Relaxed structures from a DFT study of Si (Fd-3m) with Bi on 1.56% of the Si sites (7.7×10²⁰ cm⁻³); periodic array of neutral dopants, at the undoped r2SCAN lattice

They can include metastable forms, forms that only their symmetry keeps from distorting, and reference structures, such as a clean host or a free molecule. Many lattices were held, and may come from another functional.

A doped cell (1 Bi and 63 Si atoms), relaxed in r2SCAN on the undoped crystal's lattice:
64
Lattice="10.8887 0 0 0 10.8887 0 0 0 10.8887" pbc="T T T"
Si 0.643 0.671 0.718
Si 6.166 0.695 0.718
Si 3.417 3.444 0.718
Si 8.847 3.408 0.681
Si 0.68 6.129 0.681
Si 6.129 6.126 0.681
Si 3.392 8.81 0.718
Si 8.85 8.847 0.681
Si 4.764 2.043 2.047
Si 7.488 4.767 2.04
Si 10.21 7.488 2.04
Si 2.044 10.212 2.047
Si 10.193 2.049 2.057
Si 2.038 4.783 2.057
Si 4.771 7.471 2.057
Si 7.505 10.205 2.057
Si 3.404 0.683 3.401
Si 8.849 0.683 3.401
Si 0.68 3.408 3.402
Si 6.129 3.407 3.399
Si 3.404 6.128 3.401
Si 8.849 6.127 3.401
Si 0.68 8.847 3.399
Si 6.129 8.847 3.403
Si 7.505 2.05 4.745
Si 4.771 4.783 4.745
Si 2.038 7.472 4.745
Si 10.193 10.205 4.745
Si 2.044 2.043 4.755
Si 10.209 4.767 4.762
Si 7.488 7.488 4.762
Si 4.765 10.211 4.755
Si 0.643 0.695 6.084
Si 6.166 0.671 6.084
Si 3.393 3.444 6.084
Si 8.851 3.408 6.121
Si 0.68 6.126 6.121
Si 6.129 6.129 6.121
Si 3.417 8.811 6.084
Si 8.847 8.847 6.121
Si 4.917 2.196 7.333
Si 1.891 10.059 7.332
Si 10.203 2.043 7.485
Si 2.045 4.774 7.485
Si 7.504 4.783 7.479
Si 4.765 7.481 7.485
Si 10.193 7.472 7.479
Si 7.495 10.212 7.485
Bi 3.404 0.683 8.846
Si 8.849 0.683 8.845
Si 0.643 3.444 8.833
Si 3.404 6.127 8.845
Si 8.849 6.127 8.845
Si 6.166 8.811 8.833
Si 6.166 3.444 8.857
Si 0.643 8.811 8.857
Si 7.495 2.043 10.205
Si 4.765 4.774 10.205
Si 10.193 4.783 10.212
Si 2.044 7.481 10.205
Si 7.505 7.472 10.212
Si 10.202 10.212 10.205
Si 1.891 2.196 10.358
Si 4.918 10.059 10.358
